Crystal record: LaAuCuGaSn (Pma2)

LaAuCuGaSn was derived from LaAuCuGa2 (P4/nmm) by making a 2 + 2 superlattice of Ga and Sn (110) planes (on the ordered crystal's own axes).

Method
VASP relaxed the cell in PBEsol, with PBE PAW potentials (Cu, Ga_d, Sn_d, La, Au), a 500 eV cutoff, Gaussian smearing of 0.1 eV. A copy was also relaxed with the machine-learned potential PET-OMat-S.

Computing times, on virtual CPUs of a shared Intel Xeon server
Method | k-points | One run
PBEsol (VASP) | 5×5×3 | 4 min on 12 CPUs
r2SCAN (VASP) | 5×5×3 | 11 min on 16 CPUs
PET-OMat-S | n/a | under 1 s on 1 CPU
One run is the wall time to compute the 20-atom cell from scratch, at fixed geometry with those k-points, plus any analysis of its bands, orbitals and charges, which differs between methods.

In a related crystal, the density of states within 0.4 eV of E_F still moved on a denser k-mesh. The density of states is a broadened average over interpolated bands, and can be 20% or more from the value at the Fermi level itself.

Properties
Property | PBEsol | PET-OMat-S
Formation energy (eV/atom) | −0.592 | −0.573
Volume per atom (Å³) | 20.53 | 21.52
Bulk modulus (GPa) | n/a | 80
Density of states within 0.4 eV of E_F (states/eV per atom) | 0.43 | n/a

It has no band gap in PBEsol.

Stability
At 0 K, PET-OMat-S finds no imaginary vibration in a supercell of 80 atoms.

Structure
The crystal is orthorhombic (Pma2). Its primitive cell in POSCAR format:
LaAuCuGaSn
1.0
-6.3198 0 0
0 0 -6.3449
0 -10.2409 0
Cu Sn Ga La Au
4 4 4 4 4
Direct
0.75 0.7282 0.6146
0.25 0.269 0.6231
0.25 0.7282 0.3854
0.75 0.269 0.3769
0 0.0014 0.5
0.5 0.0014 0.5
0.75 0.7521 0.8592
0.25 0.7521 0.1408
0.5 0.4961 0.5
0 0.4961 0.5
0.25 0.2502 0.8532
0.75 0.2502 0.1468
0.75 0.7438 0.251
0.25 0.2554 0.2523
0.25 0.7438 0.749
0.75 0.2554 0.7477
0 0.0237 0
0.5 0.4801 0
0.5 0.0237 0
0 0.4801 0